Cubic TbZn2Ge from first principles

TbZn2Ge was built from TbAg2Ga (Fm-3m; itself made from TbAg2Al by substitution) by replacing Ag by Zn, then replacing Ga by Ge.

Method
The geometry is from PBEsol (VASP, 500 eV cutoff) under symmetry constraints. Single-point runs followed with all-electron PBE (FLEUR). Values from the machine-learned potential PET-OMat-S follow a separate relaxation.

Computing times, on virtual CPUs of a shared server
Method | k-points | One run
PBEsol (VASP) | 9×9×9 | not given
PBE (FLEUR) | 9×9×9 | 7.1 min on 1 CPU
PET-OMat-S | n/a | under 1 s on 1 CPU
One run is the wall time to compute the 4-atom cell from scratch, at fixed geometry with those k-points, plus any analysis of its bands, orbitals and charges, which differs between methods.

A machine-learned potential finds that this structure, once disturbed, distorts and gains at least 232 meV per atom. The density of states is a broadened average over interpolated bands, and can be 20% or more from the value at the Fermi level itself. PBEsol: Without U the 4f levels lie too near the Fermi level. PBE: The open 4f shell is treated as ordinary bands, which puts it at or too near the Fermi level, so gaps aren't realistic. The Fermi velocity is from interpolated bands, which at times puts it 10 to 20% too low. The spins were started parallel, and another order may lie lower.

Structure
The crystal is cubic, Fm-3m (No. 225), with a = 6.625 Å. Its sites are Ge 4b (0, 0, 1/2); Zn 8c (1/4, 1/4, 1/4); Tb 4a (0, 0, 0).

Properties
Property | PBEsol | PET-OMat-S | PBE
Formation energy (eV/atom) | −0.224 | −0.174 | n/a
Spin moment per atom (μB) | 1.41 | n/a | 1.42
Volume per atom (Å³) | 18.17 | 19.74 | n/a
Density of states at E_F (states/eV per atom) | 1.91 | n/a | 2.43
Mean Fermi velocity (10⁵ m/s) | 1.7 | n/a | 1.4

It has no band gap in PBEsol, and the states at the Fermi level are mainly Tb f.

Stability
At 0 K, PET-OMat-S finds it unstable against strain.